Relaxed structures: Sr3Al2As3P

A uniaxial stress strained Sr3Al2As3P along [100]. Positive strain is tensile. Indices refer to the conventional cell of the ordered crystal (C2). The atoms and the rest of the lattice relaxed, so that the only stress is the imposed one.

Sr3Al2As3P (C2), relaxed in HSE06 (our DFT code):
{"group": "C2", "cell": {"a": 13.494, "b": 10.397, "c": 6.779, "beta": 90.89}, "sites": [["Al", "4c", 0.2043, 0.8801, 0.1753], ["Al", "4c", 0.2048, 0.122, 0.6601], ["As", "4c", 0.1166, 0.3237, 0.7701], ["As", "4c", 0.1166, 0.6767, 0.2781], ["As", "4c", 0.1597, 0.9189, 0.8262], ["P", "4c", 0.1594, 0.0798, 0.3252], ["Sr", "2a", 0, 0.0975, 0], ["Sr", "2b", 0, 0.9061, 0.5], ["Sr", "4c", 0.1225, 0.3674, 0.2869], ["Sr", "4c", 0.1249, 0.6295, 0.7871]]}

Sr3Al2As3P (C2), relaxed in BEEF-vdW (VASP):
{"group": "C2", "cell": {"a": 13.606, "b": 10.485, "c": 6.843, "beta": 90.9}, "sites": [["Al", "4c", 0.2042, 0.8802, 0.1765], ["Al", "4c", 0.2048, 0.1224, 0.6593], ["As", "4c", 0.116, 0.3241, 0.7697], ["As", "4c", 0.1161, 0.6764, 0.2785], ["As", "4c", 0.1594, 0.9185, 0.8264], ["P", "4c", 0.1592, 0.0798, 0.3254], ["Sr", "2a", 0, 0.0973, 0], ["Sr", "2b", 0, 0.9067, 0.5], ["Sr", "4c", 0.1235, 0.3674, 0.2889], ["Sr", "4c", 0.1262, 0.6291, 0.789]]}

Sr3Al2As3P (C2), -2.4% uniaxial strain along [100], relaxed in HSE06 (our DFT code):
{"group": "C2", "cell": {"a": 13.171, "b": 10.425, "c": 6.856, "beta": 91.44}, "sites": [["Al", "4c", 0.2029, 0.8802, 0.176], ["Al", "4c", 0.2038, 0.1218, 0.6608], ["As", "4c", 0.1147, 0.6771, 0.2768], ["As", "4c", 0.1151, 0.3233, 0.7688], ["As", "4c", 0.159, 0.9198, 0.8296], ["P", "4c", 0.1587, 0.0789, 0.3283], ["Sr", "2a", 0, 0.1001, 0], ["Sr", "2b", 0, 0.904, 0.5], ["Sr", "4c", 0.1227, 0.3676, 0.2958], ["Sr", "4c", 0.1252, 0.6294, 0.7958]]}

Sr3Al2As3P (C2), -2.4% uniaxial strain along [100], relaxed in PBEsol (our DFT code):
{"group": "C2", "cell": {"a": 13.056, "b": 10.354, "c": 6.792, "beta": 91.21}, "sites": [["Al", "4c", 0.2026, 0.8793, 0.1763], ["Al", "4c", 0.2035, 0.1226, 0.661], ["As", "4c", 0.1128, 0.6758, 0.2791], ["As", "4c", 0.1134, 0.3245, 0.7711], ["As", "4c", 0.158, 0.9181, 0.8278], ["P", "4c", 0.1578, 0.0806, 0.3262], ["Sr", "2a", 0, 0.1003, 0], ["Sr", "2b", 0, 0.9042, 0.5], ["Sr", "4c", 0.1229, 0.3684, 0.2965], ["Sr", "4c", 0.1254, 0.6285, 0.7969]]}

Sr3Al2As3P (C2), -2.4% uniaxial strain along [100], relaxed in r2SCAN (our DFT code):
{"group": "C2", "cell": {"a": 13.169, "b": 10.426, "c": 6.863, "beta": 91.53}, "sites": [["Al", "4c", 0.203, 0.88, 0.1757], ["Al", "4c", 0.2037, 0.122, 0.6611], ["As", "4c", 0.1146, 0.6769, 0.2769], ["As", "4c", 0.115, 0.3234, 0.7691], ["As", "4c", 0.1591, 0.9199, 0.8299], ["P", "4c", 0.1589, 0.0787, 0.3288], ["Sr", "2a", 0, 0.1004, 0], ["Sr", "2b", 0, 0.9034, 0.5], ["Sr", "4c", 0.1226, 0.3677, 0.2963], ["Sr", "4c", 0.1249, 0.6295, 0.7965]]}

Sr3Al2As3P (C2), -2.4% uniaxial strain along [100], relaxed in BEEF-vdW (VASP):
{"group": "C2", "cell": {"a": 13.28, "b": 10.512, "c": 6.922, "beta": 91.46}, "sites": [["Al", "4c", 0.203, 0.8802, 0.1771], ["Al", "4c", 0.2039, 0.1221, 0.66], ["As", "4c", 0.1141, 0.6769, 0.2773], ["As", "4c", 0.1145, 0.3235, 0.7686], ["As", "4c", 0.1589, 0.9194, 0.8298], ["P", "4c", 0.1586, 0.079, 0.3285], ["Sr", "2a", 0, 0.0997, 0], ["Sr", "2b", 0, 0.9047, 0.5], ["Sr", "4c", 0.1235, 0.3676, 0.2987], ["Sr", "4c", 0.1264, 0.629, 0.7988]]}

Sr3Al2As3P (C2), -1.2% uniaxial strain along [100], relaxed in HSE06 (our DFT code):
{"group": "C2", "cell": {"a": 13.332, "b": 10.412, "c": 6.813, "beta": 91.12}, "sites": [["Al", "4c", 0.2037, 0.8802, 0.1755], ["Al", "4c", 0.2044, 0.1219, 0.6604], ["As", "4c", 0.1156, 0.6769, 0.2774], ["As", "4c", 0.1158, 0.3235, 0.7694], ["As", "4c", 0.1594, 0.9193, 0.8277], ["P", "4c", 0.1591, 0.0794, 0.3265], ["Sr", "2a", 0, 0.0986, 0], ["Sr", "2b", 0, 0.9052, 0.5], ["Sr", "4c", 0.1224, 0.3674, 0.2905], ["Sr", "4c", 0.1248, 0.6295, 0.7906]]}

Sr3Al2As3P (C2), -1.2% uniaxial strain along [100], relaxed in PBEsol (our DFT code):
{"group": "C2", "cell": {"a": 13.216, "b": 10.342, "c": 6.746, "beta": 90.86}, "sites": [["Al", "4c", 0.2035, 0.8793, 0.1756], ["Al", "4c", 0.2043, 0.1227, 0.6603], ["As", "4c", 0.1137, 0.6757, 0.2794], ["As", "4c", 0.1141, 0.3246, 0.7715], ["As", "4c", 0.1585, 0.9175, 0.8254], ["P", "4c", 0.1584, 0.0812, 0.324], ["Sr", "2a", 0, 0.0985, 0], ["Sr", "2b", 0, 0.9057, 0.5], ["Sr", "4c", 0.1224, 0.3681, 0.2906], ["Sr", "4c", 0.1247, 0.6287, 0.7911]]}

Sr3Al2As3P (C2), -1.2% uniaxial strain along [100], relaxed in r2SCAN (our DFT code):
{"group": "C2", "cell": {"a": 13.331, "b": 10.412, "c": 6.821, "beta": 91.19}, "sites": [["Al", "4c", 0.2037, 0.88, 0.1752], ["Al", "4c", 0.2043, 0.1221, 0.6606], ["As", "4c", 0.1156, 0.6767, 0.2775], ["As", "4c", 0.1157, 0.3237, 0.7697], ["As", "4c", 0.1594, 0.9194, 0.8279], ["P", "4c", 0.1593, 0.0793, 0.3269], ["Sr", "2a", 0, 0.0988, 0], ["Sr", "2b", 0, 0.9048, 0.5], ["Sr", "4c", 0.1223, 0.3675, 0.2908], ["Sr", "4c", 0.1244, 0.6296, 0.7911]]}

Sr3Al2As3P (C2), -1.2% uniaxial strain along [100], relaxed in BEEF-vdW (VASP):
{"group": "C2", "cell": {"a": 13.443, "b": 10.499, "c": 6.878, "beta": 91.13}, "sites": [["Al", "4c", 0.2037, 0.8802, 0.1766], ["Al", "4c", 0.2044, 0.1222, 0.6595], ["As", "4c", 0.1151, 0.6767, 0.2778], ["As", "4c", 0.1152, 0.3238, 0.7691], ["As", "4c", 0.1591, 0.9189, 0.8279], ["P", "4c", 0.159, 0.0795, 0.3267], ["Sr", "2a", 0, 0.0983, 0], ["Sr", "2b", 0, 0.9059, 0.5], ["Sr", "4c", 0.1233, 0.3674, 0.293], ["Sr", "4c", 0.126, 0.6291, 0.793]]}

Sr3Al2As3P (C2), +1.2% uniaxial strain along [100], relaxed in HSE06 (our DFT code):
{"group": "C2", "cell": {"a": 13.656, "b": 10.382, "c": 6.75, "beta": 90.71}, "sites": [["Al", "4c", 0.2046, 0.8801, 0.1753], ["Al", "4c", 0.2051, 0.1222, 0.66], ["As", "4c", 0.1174, 0.324, 0.7709], ["As", "4c", 0.1176, 0.6764, 0.2789], ["As", "4c", 0.1598, 0.9186, 0.8251], ["P", "4c", 0.1596, 0.08, 0.3242], ["Sr", "2a", 0, 0.097, 0], ["Sr", "2b", 0, 0.9064, 0.5], ["Sr", "4c", 0.123, 0.3675, 0.2844], ["Sr", "4c", 0.1255, 0.6294, 0.785]]}

Sr3Al2As3P (C2), +1.2% uniaxial strain along [100], relaxed in PBEsol (our DFT code):
{"group": "C2", "cell": {"a": 13.537, "b": 10.313, "c": 6.68, "beta": 90.42}, "sites": [["Al", "4c", 0.2048, 0.8792, 0.175], ["Al", "4c", 0.2053, 0.123, 0.6597], ["As", "4c", 0.1155, 0.3249, 0.7726], ["As", "4c", 0.1155, 0.6755, 0.2804], ["As", "4c", 0.1594, 0.9168, 0.8221], ["P", "4c", 0.1592, 0.0818, 0.321], ["Sr", "2a", 0, 0.0965, 0], ["Sr", "2b", 0, 0.9073, 0.5], ["Sr", "4c", 0.1226, 0.3681, 0.2842], ["Sr", "4c", 0.1249, 0.6288, 0.7851]]}

Sr3Al2As3P (C2), +1.2% uniaxial strain along [100], relaxed in r2SCAN (our DFT code):
{"group": "C2", "cell": {"a": 13.655, "b": 10.382, "c": 6.758, "beta": 90.77}, "sites": [["Al", "4c", 0.2046, 0.8799, 0.1748], ["Al", "4c", 0.2051, 0.1223, 0.6602], ["As", "4c", 0.1173, 0.3241, 0.7712], ["As", "4c", 0.1175, 0.6763, 0.2789], ["As", "4c", 0.1599, 0.9187, 0.8252], ["P", "4c", 0.1599, 0.0799, 0.3245], ["Sr", "2a", 0, 0.097, 0], ["Sr", "2b", 0, 0.9062, 0.5], ["Sr", "4c", 0.1227, 0.3675, 0.2846], ["Sr", "4c", 0.1248, 0.6296, 0.7853]]}

Sr3Al2As3P (C2), +1.2% uniaxial strain along [100], relaxed in BEEF-vdW (VASP):
{"group": "C2", "cell": {"a": 13.769, "b": 10.471, "c": 6.814, "beta": 90.71}, "sites": [["Al", "4c", 0.2046, 0.8801, 0.1765], ["Al", "4c", 0.205, 0.1225, 0.6593], ["As", "4c", 0.1168, 0.3244, 0.7705], ["As", "4c", 0.1171, 0.6762, 0.2794], ["As", "4c", 0.1595, 0.9183, 0.8254], ["P", "4c", 0.1593, 0.0801, 0.3245], ["Sr", "2a", 0, 0.0967, 0], ["Sr", "2b", 0, 0.907, 0.5], ["Sr", "4c", 0.124, 0.3676, 0.2862], ["Sr", "4c", 0.1268, 0.629, 0.7866]]}

Sr3Al2As3P (C2), +2.4% uniaxial strain along [100], relaxed in HSE06 (our DFT code):
{"group": "C2", "cell": {"a": 13.818, "b": 10.369, "c": 6.724, "beta": 90.54}, "sites": [["Al", "4c", 0.2048, 0.88, 0.1754], ["Al", "4c", 0.2051, 0.1223, 0.6601], ["As", "4c", 0.1184, 0.3244, 0.7719], ["As", "4c", 0.1188, 0.6761, 0.2799], ["As", "4c", 0.1598, 0.9185, 0.8243], ["P", "4c", 0.1595, 0.0802, 0.3235], ["Sr", "2a", 0, 0.0968, 0], ["Sr", "2b", 0, 0.9062, 0.5], ["Sr", "4c", 0.1239, 0.3677, 0.2828], ["Sr", "4c", 0.1265, 0.6292, 0.7837]]}

Sr3Al2As3P (C2), +2.4% uniaxial strain along [100], relaxed in PBEsol (our DFT code):
{"group": "C2", "cell": {"a": 13.698, "b": 10.301, "c": 6.653, "beta": 90.25}, "sites": [["Al", "4c", 0.2051, 0.8791, 0.175], ["Al", "4c", 0.2055, 0.1232, 0.6596], ["As", "4c", 0.1164, 0.3251, 0.7735], ["As", "4c", 0.1166, 0.6752, 0.2813], ["As", "4c", 0.1596, 0.9167, 0.821], ["P", "4c", 0.1594, 0.082, 0.32], ["Sr", "2a", 0, 0.0962, 0], ["Sr", "2b", 0, 0.9073, 0.5], ["Sr", "4c", 0.1232, 0.3682, 0.2825], ["Sr", "4c", 0.1257, 0.6287, 0.7838]]}

Sr3Al2As3P (C2), +2.4% uniaxial strain along [100], relaxed in r2SCAN (our DFT code):
{"group": "C2", "cell": {"a": 13.816, "b": 10.369, "c": 6.733, "beta": 90.61}, "sites": [["Al", "4c", 0.2048, 0.8798, 0.1748], ["Al", "4c", 0.2051, 0.1224, 0.6602], ["As", "4c", 0.1182, 0.3244, 0.7722], ["As", "4c", 0.1186, 0.676, 0.2798], ["As", "4c", 0.1599, 0.9185, 0.8243], ["P", "4c", 0.1598, 0.0802, 0.3237], ["Sr", "2a", 0, 0.0968, 0], ["Sr", "2b", 0, 0.9062, 0.5], ["Sr", "4c", 0.1235, 0.3677, 0.2829], ["Sr", "4c", 0.1257, 0.6294, 0.7839]]}

Sr3Al2As3P (C2), +2.4% uniaxial strain along [100], relaxed in BEEF-vdW (VASP):
{"group": "C2", "cell": {"a": 13.933, "b": 10.458, "c": 6.788, "beta": 90.55}, "sites": [["Al", "4c", 0.2048, 0.88, 0.1766], ["Al", "4c", 0.2051, 0.1226, 0.6594], ["As", "4c", 0.1178, 0.3247, 0.7715], ["As", "4c", 0.1183, 0.6758, 0.2804], ["As", "4c", 0.1594, 0.9182, 0.8247], ["P", "4c", 0.1592, 0.0803, 0.3239], ["Sr", "2a", 0, 0.0966, 0], ["Sr", "2b", 0, 0.9068, 0.5], ["Sr", "4c", 0.1249, 0.3678, 0.2844], ["Sr", "4c", 0.1279, 0.6288, 0.7852]]}

Sr3Al2As3P (C2), +2.4% uniaxial strain along [100], other dimensions held, relaxed in HSE06 (our DFT code):
{"group": "C2", "cell": {"a": 13.818, "b": 10.397, "c": 6.779, "beta": 90.91}, "sites": [["Al", "4c", 0.2046, 0.8801, 0.1755], ["Al", "4c", 0.205, 0.1221, 0.6601], ["As", "4c", 0.1185, 0.324, 0.7711], ["As", "4c", 0.1188, 0.6765, 0.2793], ["As", "4c", 0.1598, 0.919, 0.8256], ["P", "4c", 0.1594, 0.0797, 0.3247], ["Sr", "2a", 0, 0.0967, 0], ["Sr", "2b", 0, 0.9063, 0.5], ["Sr", "4c", 0.1242, 0.3677, 0.2841], ["Sr", "4c", 0.1269, 0.6293, 0.7845]]}

Sr3Al2As3P (C2), +2.4% uniaxial strain along [100], other dimensions held, relaxed in PBEsol (our DFT code):
{"group": "C2", "cell": {"a": 13.698, "b": 10.327, "c": 6.71, "beta": 90.63}, "sites": [["Al", "4c", 0.2048, 0.8793, 0.1751], ["Al", "4c", 0.2052, 0.123, 0.6596], ["As", "4c", 0.1165, 0.3248, 0.7727], ["As", "4c", 0.1167, 0.6756, 0.2808], ["As", "4c", 0.1595, 0.9173, 0.8225], ["P", "4c", 0.1592, 0.0815, 0.3215], ["Sr", "2a", 0, 0.0962, 0], ["Sr", "2b", 0, 0.9073, 0.5], ["Sr", "4c", 0.1235, 0.3681, 0.2838], ["Sr", "4c", 0.1261, 0.6288, 0.7846]]}

Sr3Al2As3P (C2), +2.4% uniaxial strain along [100], other dimensions held, relaxed in r2SCAN (our DFT code):
{"group": "C2", "cell": {"a": 13.817, "b": 10.397, "c": 6.787, "beta": 90.97}, "sites": [["Al", "4c", 0.2046, 0.88, 0.175], ["Al", "4c", 0.205, 0.1222, 0.6603], ["As", "4c", 0.1183, 0.324, 0.7714], ["As", "4c", 0.1186, 0.6764, 0.2794], ["As", "4c", 0.1599, 0.919, 0.8256], ["P", "4c", 0.1598, 0.0796, 0.3249], ["Sr", "2a", 0, 0.0968, 0], ["Sr", "2b", 0, 0.9062, 0.5], ["Sr", "4c", 0.1238, 0.3677, 0.2841], ["Sr", "4c", 0.1261, 0.6295, 0.7847]]}

Sr3Al2As3P (C2), +2.4% uniaxial strain along [100], other dimensions held, relaxed in BEEF-vdW (VASP):
{"group": "C2", "cell": {"a": 13.933, "b": 10.485, "c": 6.843, "beta": 90.91}, "sites": [["Al", "4c", 0.2046, 0.8802, 0.1767], ["Al", "4c", 0.205, 0.1225, 0.6593], ["As", "4c", 0.1178, 0.3244, 0.7706], ["As", "4c", 0.1183, 0.6762, 0.2799], ["As", "4c", 0.1595, 0.9187, 0.8259], ["P", "4c", 0.1592, 0.0797, 0.3251], ["Sr", "2a", 0, 0.0965, 0], ["Sr", "2b", 0, 0.9069, 0.5], ["Sr", "4c", 0.1251, 0.3677, 0.2859], ["Sr", "4c", 0.1283, 0.6289, 0.7862]]}
